Relaxed structures: Au2CuSn

The amount of Zn in Au2CuSn was varied, by putting it in place of one Au atom (11-fold site) in cells of 52, 32 and 16 atoms. In each cell the atoms and the lattice relaxed.

Au2CuSn (R3m), relaxed in r2SCAN (our DFT code):
{"group": "R3m", "cell": {"a": 4.311, "c": 14.107}, "sites": [["Au", "3a", 0, 0, 0.2085], ["Au", "3a", 0, 0, 0.9995], ["Cu", "3a", 0, 0, 0.598], ["Sn", "3a", 0, 0, 0.7846]]}

Au2CuSn (R3m), relaxed in PBEsol (our DFT code):
{"group": "R3m", "cell": {"a": 4.286, "c": 13.944}, "sites": [["Au", "3a", 0, 0, 0.0002], ["Au", "3a", 0, 0, 0.2104], ["Cu", "3a", 0, 0, 0.5963], ["Sn", "3a", 0, 0, 0.7838]]}

Au2CuSn (R3m), relaxed in LDA (VASP):
{"group": "R3m", "cell": {"a": 4.245, "c": 13.866}, "sites": [["Au", "3a", 0, 0, 0.0002], ["Au", "3a", 0, 0, 0.2103], ["Cu", "3a", 0, 0, 0.5968], ["Sn", "3a", 0, 0, 0.7834]]}

Au2CuSn (R3m), relaxed in HISS (our DFT code):
{"group": "R3m", "cell": {"a": 4.398, "c": 13.595}, "sites": [["Au", "3a", 0, 0, 0.001], ["Au", "3a", 0, 0, 0.7912], ["Cu", "3a", 0, 0, 0.4055], ["Sn", "3a", 0, 0, 0.2117]]}

Zn substituting for Au (11-fold site) in Au2CuSn (R3m), 3.85% Zn, relaxed in r2SCAN (our DFT code):
{"group": "R3", "cell": {"a": 15.584, "c": 13.994}, "sites": [["Au", "3a", 0, 0, 0.183], ["Au", "9b", 0.0203, 0.5902, 0.877], ["Au", "9b", 0.0236, 0.5887, 0.665], ["Au", "9b", 0.0485, 0.177, 0.3334], ["Au", "9b", 0.0494, 0.1814, 0.5414], ["Au", "9b", 0.0983, 0.3559, 0.6716], ["Au", "9b", 0.102, 0.3574, 0.8813], ["Au", "9b", 0.17, 0.125, 0.8775], ["Au", "9b", 0.178, 0.1308, 0.6633], ["Cu", "3a", 0, 0, 0.5857], ["Cu", "9b", 0.02, 0.5822, 0.2628], ["Cu", "9b", 0.0473, 0.1773, 0.9397], ["Cu", "9b", 0.104, 0.3576, 0.2681], ["Cu", "9b", 0.1747, 0.1272, 0.2572], ["Sn", "3a", 0, 0, 0.7721], ["Sn", "9b", 0.0262, 0.5896, 0.4507], ["Sn", "9b", 0.0561, 0.1886, 0.1239], ["Sn", "9b", 0.1086, 0.3644, 0.4562], ["Sn", "9b", 0.1772, 0.1285, 0.447], ["Zn", "3a", 0, 0, 0.9897]]}

Zn substituting for Au (11-fold site) in Au2CuSn (R3m), 3.85% Zn, relaxed in PBEsol (our DFT code):
{"group": "R3", "cell": {"a": 15.483, "c": 13.85}, "sites": [["Au", "3a", 0, 0, 0.1872], ["Au", "9b", 0.0223, 0.5904, 0.8798], ["Au", "9b", 0.0241, 0.5889, 0.6664], ["Au", "9b", 0.0497, 0.1782, 0.3341], ["Au", "9b", 0.0503, 0.1809, 0.5437], ["Au", "9b", 0.1002, 0.3572, 0.6706], ["Au", "9b", 0.1024, 0.3566, 0.8824], ["Au", "9b", 0.1727, 0.1257, 0.8784], ["Au", "9b", 0.1786, 0.1299, 0.6645], ["Cu", "3a", 0, 0, 0.5871], ["Cu", "9b", 0.0213, 0.5842, 0.2611], ["Cu", "9b", 0.0483, 0.1766, 0.9372], ["Cu", "9b", 0.1028, 0.3578, 0.2643], ["Cu", "9b", 0.175, 0.1264, 0.2575], ["Sn", "3a", 0, 0, 0.7745], ["Sn", "9b", 0.0259, 0.5901, 0.4498], ["Sn", "9b", 0.0549, 0.1881, 0.1224], ["Sn", "9b", 0.1065, 0.3626, 0.4533], ["Sn", "9b", 0.1784, 0.1285, 0.4474], ["Zn", "3a", 0, 0, 0.9923]]}

Zn substituting for Au (11-fold site) in Au2CuSn (R3m), 3.85% Zn, relaxed in HISS (our DFT code):
{"group": "R3", "cell": {"a": 15.818, "c": 13.629}, "sites": [["Au", "3a", 0, 0, 0.1862], ["Au", "9b", 0.0228, 0.5905, 0.8768], ["Au", "9b", 0.0246, 0.5891, 0.6656], ["Au", "9b", 0.0496, 0.1784, 0.3337], ["Au", "9b", 0.051, 0.1813, 0.5418], ["Au", "9b", 0.1009, 0.3581, 0.669], ["Au", "9b", 0.1029, 0.3576, 0.8795], ["Au", "9b", 0.1732, 0.125, 0.8748], ["Au", "9b", 0.1789, 0.13, 0.6635], ["Cu", "3a", 0, 0, 0.5861], ["Cu", "9b", 0.0212, 0.5848, 0.2613], ["Cu", "9b", 0.0492, 0.1772, 0.9352], ["Cu", "9b", 0.1028, 0.358, 0.2638], ["Cu", "9b", 0.1753, 0.1268, 0.2579], ["Sn", "3a", 0, 0, 0.7785], ["Sn", "9b", 0.0265, 0.5903, 0.4543], ["Sn", "9b", 0.0546, 0.1865, 0.1255], ["Sn", "9b", 0.105, 0.3623, 0.4572], ["Sn", "9b", 0.1788, 0.1282, 0.4522], ["Zn", "3a", 0, 0, 0.9919]]}

Zn substituting for Au (11-fold site) in Au2CuSn (R3m), 3.85% Zn, relaxed in HSE06 (our DFT code):
{"group": "R3", "cell": {"a": 15.83, "c": 13.703}, "sites": [["Au", "3a", 0, 0, 0.186], ["Au", "9b", 0.0222, 0.5904, 0.878], ["Au", "9b", 0.0242, 0.589, 0.666], ["Au", "9b", 0.0496, 0.1785, 0.3337], ["Au", "9b", 0.051, 0.1815, 0.5421], ["Au", "9b", 0.1004, 0.3575, 0.6698], ["Au", "9b", 0.1029, 0.3581, 0.8806], ["Au", "9b", 0.1724, 0.1248, 0.8762], ["Au", "9b", 0.1785, 0.13, 0.6636], ["Cu", "3a", 0, 0, 0.5845], ["Cu", "9b", 0.0207, 0.5842, 0.2612], ["Cu", "9b", 0.0491, 0.178, 0.935], ["Cu", "9b", 0.1032, 0.3583, 0.2638], ["Cu", "9b", 0.1751, 0.1268, 0.2571], ["Sn", "3a", 0, 0, 0.7764], ["Sn", "9b", 0.0266, 0.5903, 0.4539], ["Sn", "9b", 0.0553, 0.1871, 0.1249], ["Sn", "9b", 0.1058, 0.363, 0.4569], ["Sn", "9b", 0.1787, 0.1283, 0.4509], ["Zn", "3a", 0, 0, 0.9914]]}

Zn substituting for Au (11-fold site) in Au2CuSn (R3m), 6.25% Zn, relaxed in r2SCAN (our DFT code):
{"group": "R3m", "cell": {"a": 8.702, "c": 27.552}, "sites": [["Au", "3a", 0, 0, 0.0917], ["Au", "3a", 0, 0, 0.4993], ["Au", "3a", 0, 0, 0.6038], ["Au", "9b", 0.0009, 0.5005, 0.9998], ["Au", "9b", 0.0064, 0.5032, 0.1071], ["Au", "9b", 0.0069, 0.5034, 0.6066], ["Au", "9b", 0.168, 0.3361, 0.834], ["Cu", "3a", 0, 0, 0.2961], ["Cu", "3a", 0, 0, 0.7955], ["Cu", "9b", 0.0111, 0.5056, 0.7973], ["Cu", "9b", 0.1674, 0.3348, 0.6338], ["Sn", "3a", 0, 0, 0.3915], ["Sn", "3a", 0, 0, 0.8911], ["Sn", "9b", 0.0035, 0.5018, 0.8928], ["Sn", "9b", 0.0139, 0.5069, 0.3947], ["Zn", "3a", 0, 0, 0.9954]]}

Zn substituting for Au (11-fold site) in Au2CuSn (R3m), 6.25% Zn, relaxed in PBEsol (our DFT code):
{"group": "R3m", "cell": {"a": 8.641, "c": 27.287}, "sites": [["Au", "3a", 0, 0, 0.3942], ["Au", "3a", 0, 0, 0.4996], ["Au", "3a", 0, 0, 0.9076], ["Au", "9b", 0.0023, 0.5012, 0.4991], ["Au", "9b", 0.1671, 0.3342, 0.3329], ["Au", "9b", 0.1692, 0.3384, 0.7261], ["Au", "9b", 0.1702, 0.3403, 0.2246], ["Cu", "3a", 0, 0, 0.206], ["Cu", "3a", 0, 0, 0.7044], ["Cu", "9b", 0.002, 0.501, 0.7007], ["Cu", "9b", 0.1727, 0.3453, 0.5369], ["Sn", "3a", 0, 0, 0.1096], ["Sn", "3a", 0, 0, 0.6088], ["Sn", "9b", 0.1677, 0.3354, 0.4412], ["Sn", "9b", 0.1743, 0.3487, 0.9393], ["Zn", "3a", 0, 0, 0.0043]]}

Zn substituting for Au (11-fold site) in Au2CuSn (R3m), 6.25% Zn, relaxed in HISS (our DFT code):
{"group": "R3m", "cell": {"a": 8.783, "c": 27.137}, "sites": [["Au", "3a", 0, 0, 0.3962], ["Au", "3a", 0, 0, 0.5005], ["Au", "3a", 0, 0, 0.9076], ["Au", "9b", 0.0008, 0.5004, 0.9998], ["Au", "9b", 0.0049, 0.5025, 0.4996], ["Au", "9b", 0.1684, 0.3369, 0.7274], ["Au", "9b", 0.1688, 0.3375, 0.2264], ["Cu", "3a", 0, 0, 0.2036], ["Cu", "3a", 0, 0, 0.7035], ["Cu", "9b", 0.0023, 0.5012, 0.7013], ["Cu", "9b", 0.1711, 0.3422, 0.5374], ["Sn", "3a", 0, 0, 0.1063], ["Sn", "3a", 0, 0, 0.6067], ["Sn", "9b", 0.1683, 0.3367, 0.4398], ["Sn", "9b", 0.1732, 0.3464, 0.9381], ["Zn", "3a", 0, 0, 0.0034]]}

Zn substituting for Au (11-fold site) in Au2CuSn (R3m), 6.25% Zn, relaxed in HSE06 (our DFT code):
{"group": "R3m", "cell": {"a": 8.791, "c": 27.275}, "sites": [["Au", "3a", 0, 0, 0.0926], ["Au", "3a", 0, 0, 0.4995], ["Au", "3a", 0, 0, 0.6039], ["Au", "9b", 0.0046, 0.5023, 0.6065], ["Au", "9b", 0.0049, 0.5024, 0.1075], ["Au", "9b", 0.1667, 0.3334, 0.3336], ["Au", "9b", 0.1688, 0.3377, 0.8339], ["Cu", "3a", 0, 0, 0.296], ["Cu", "3a", 0, 0, 0.7955], ["Cu", "9b", 0.0095, 0.5048, 0.796], ["Cu", "9b", 0.1672, 0.3344, 0.632], ["Sn", "3a", 0, 0, 0.3928], ["Sn", "3a", 0, 0, 0.8926], ["Sn", "9b", 0.0034, 0.5017, 0.8933], ["Sn", "9b", 0.0135, 0.5068, 0.395], ["Zn", "3a", 0, 0, 0.9965]]}

Zn substituting for Au (11-fold site) in Au2CuSn (R3m), 12.5% Zn, relaxed in r2SCAN (our DFT code):
{"group": "R3m", "cell": {"a": 8.676, "c": 13.792}, "sites": [["Au", "3a", 0, 0, 0.8239], ["Au", "9b", 0.0009, 0.5004, 0.9965], ["Au", "9b", 0.0154, 0.5077, 0.7784], ["Cu", "3a", 0, 0, 0.4147], ["Cu", "9b", 0.0176, 0.5088, 0.4024], ["Sn", "3a", 0, 0, 0.2208], ["Sn", "9b", 0.0211, 0.5106, 0.211], ["Zn", "3a", 0, 0, 0.0129]]}

Zn substituting for Au (11-fold site) in Au2CuSn (R3m), 12.5% Zn, relaxed in PBEsol (our DFT code):
{"group": "R3m", "cell": {"a": 8.619, "c": 13.661}, "sites": [["Au", "3a", 0, 0, 0.8204], ["Au", "9b", 0.0009, 0.5004, 0.9963], ["Au", "9b", 0.0138, 0.5069, 0.777], ["Cu", "3a", 0, 0, 0.4155], ["Cu", "9b", 0.0167, 0.5083, 0.4042], ["Sn", "3a", 0, 0, 0.221], ["Sn", "9b", 0.0206, 0.5103, 0.2123], ["Zn", "3a", 0, 0, 0.011]]}

Zn substituting for Au (11-fold site) in Au2CuSn (R3m), 12.5% Zn, relaxed in LDA (VASP):
{"group": "R3m", "cell": {"a": 8.536, "c": 13.582}, "sites": [["Au", "3a", 0, 0, 0.8209], ["Au", "9b", 0.0012, 0.5006, 0.9963], ["Au", "9b", 0.0141, 0.507, 0.777], ["Cu", "3a", 0, 0, 0.4151], ["Cu", "9b", 0.0171, 0.5086, 0.4036], ["Sn", "3a", 0, 0, 0.2213], ["Sn", "9b", 0.0208, 0.5104, 0.2126], ["Zn", "3a", 0, 0, 0.0113]]}

Zn substituting for Au (11-fold site) in Au2CuSn (R3m), 12.5% Zn, relaxed in HISS (our DFT code):
{"group": "R3m", "cell": {"a": 8.801, "c": 13.469}, "sites": [["Au", "3a", 0, 0, 0.8178], ["Au", "9b", 0.0098, 0.5049, 0.782], ["Au", "9b", 0.1683, 0.3366, 0.3307], ["Cu", "3a", 0, 0, 0.4118], ["Cu", "9b", 0.0104, 0.5052, 0.4057], ["Sn", "3a", 0, 0, 0.2154], ["Sn", "9b", 0.0162, 0.5081, 0.2094], ["Zn", "3a", 0, 0, 0.009]]}

Zn substituting for Au (11-fold site) in Au2CuSn (R3m), 12.5% Zn, relaxed in HSE06 (our DFT code):
{"group": "R3m", "cell": {"a": 8.804, "c": 13.558}, "sites": [["Au", "3a", 0, 0, 0.8187], ["Au", "9b", 0.0113, 0.5057, 0.7802], ["Au", "9b", 0.1678, 0.3355, 0.3301], ["Cu", "3a", 0, 0, 0.4137], ["Cu", "9b", 0.0128, 0.5064, 0.4057], ["Sn", "3a", 0, 0, 0.2175], ["Sn", "9b", 0.0174, 0.5087, 0.2098], ["Zn", "3a", 0, 0, 0.0096]]}
